Relaxed structures: SnSiO4

In SnSiO4, every Sn atom was replaced by Ti, Ge or Zr. Each began in the structure of SnSiO4, and the atoms and the lattice relaxed within its symmetry.

TiSiO4 (Cc), relaxed in r2SCAN (VASP):
{"group": "Cc", "cell": {"a": 9.673, "b": 5.583, "c": 9.673, "beta": 109.48}, "sites": [["O", "4a", 0.252, 0.25, 0.51], ["O", "4a", 0.2523, 0.4842, 0.7476], ["O", "4a", 0.2556, 0.0108, 0.747], ["O", "4a", 0.49, 0.2527, 0.7454], ["Si", "4a", 0.3125, 0.2494, 0.6875], ["Ti", "4a", 0.1875, 0.2505, 0.3125]]}

TiSiO4 (Cc), relaxed in PBEsol (VASP):
{"group": "Cc", "cell": {"a": 9.685, "b": 5.591, "c": 9.686, "beta": 109.48}, "sites": [["O", "4a", 0.2519, 0.25, 0.5093], ["O", "4a", 0.2521, 0.4854, 0.7477], ["O", "4a", 0.2554, 0.0103, 0.7473], ["O", "4a", 0.4907, 0.2529, 0.7456], ["Si", "4a", 0.3125, 0.2496, 0.6875], ["Ti", "4a", 0.1875, 0.2504, 0.3125]]}

ZrSiO4 (Cm), relaxed in r2SCAN (VASP):
{"group": "Cm", "cell": {"a": 10.099, "b": 5.831, "c": 5.831, "beta": 125.26}, "sites": [["O", "2a", 0.0107, 0.5, 0.487], ["O", "2a", 0.0123, 0.5, 0.0344], ["O", "4b", 0.2385, 0.2729, 0.4893], ["Si", "2a", 0.125, 0.5, 0.375], ["Zr", "2a", 0.375, 0, 0.625]]}

ZrSiO4 (started in Cm), relaxed in PBEsol (VASP):
{"group": "F-43m", "cell": {"a": 8.252}, "sites": [["O", "16e", 0.136, 0.136, 0.364], ["Si", "4c", 0.25, 0.25, 0.25], ["Zr", "4b", 0, 0, 0.5]]}

GeSiO4 (Cc), held on the lattice of SnSiO4, relaxed in r2SCAN (VASP):
{"group": "Cc", "cell": {"a": 9.654, "b": 5.032, "c": 8.876, "beta": 114.89}, "sites": [["Ge", "4a", 0.1849, 0.1244, 0.3085], ["O", "4a", 0.2152, 0.3557, 0.1786], ["O", "4a", 0.2562, 0.2493, 0.5071], ["O", "4a", 0.2864, 0.1643, 0.813], ["O", "4a", 0.4936, 0.4517, 0.7538], ["Si", "4a", 0.3138, 0.3758, 0.689]]}

GeSiO4 (Cc), held on the lattice of SnSiO4, relaxed in PBEsol (VASP):
{"group": "Cc", "cell": {"a": 9.592, "b": 5.079, "c": 8.996, "beta": 114.36}, "sites": [["Ge", "4a", 0.1851, 0.136, 0.3087], ["O", "4a", 0.2118, 0.3716, 0.1812], ["O", "4a", 0.2577, 0.2492, 0.5069], ["O", "4a", 0.2881, 0.1474, 0.8094], ["O", "4a", 0.4938, 0.4464, 0.755], ["Si", "4a", 0.3134, 0.3649, 0.6888]]}
